Tetragonal Zr4CoHg from first principles

This crystal was built from Zr4CoAu (I422; itself made from Hf2Ni by substitution) by replacing Au by Hg.

Structure relaxed by PBE in the program Quantum ESPRESSO. Also run on that structure: r2SCAN+rVV10 (VASP). Relaxed separately: the machine-learned potential MACE-MPA-0.

Computing times, on virtual CPUs of a shared server
Method | k-points | One run
PBE (Quantum ESPRESSO) | 8×8×8 | 2 min on 8 CPUs
r2SCAN+rVV10 (VASP) | 8×8×8 | not given
MACE-MPA-0 | n/a | under 1 s on 1 CPU
One run is the wall time to compute the 6-atom cell from scratch, at fixed geometry with those k-points, plus any analysis of its bands, orbitals and charges, which differs between methods.

The density of states is a broadened average over interpolated bands, and can be 20% or more from the value at the Fermi level itself. The properties listed below are for a state with no moment on Co.

{"space_group": "I422 (No. 97)", "abc_angstrom": [6.786, 6.786, 5.311], "angles": [90, 90, 90], "sites": [["Co", "2b", 0, 0, 0.5], ["Zr", "8j", 0.1571, 0.3429, 0.25], ["Hg", "2a", 0, 0, 0]]}

At 0 K, MACE-MPA-0 finds no imaginary vibration in a supercell of 48 atoms.

Property | PBE | MACE-MPA-0 | r2SCAN+rVV10
Formation energy (eV/atom) | −0.085 | −0.077 | n/a
Volume per atom (Å³) | 20.38 | 20.54 | n/a
Bulk modulus (GPa) | n/a | 113 | n/a
Density of states at E_F (states/eV per atom) | 1.30 | n/a | 1.15

It has no band gap in PBE, and the states at the Fermi level are mainly Zr d.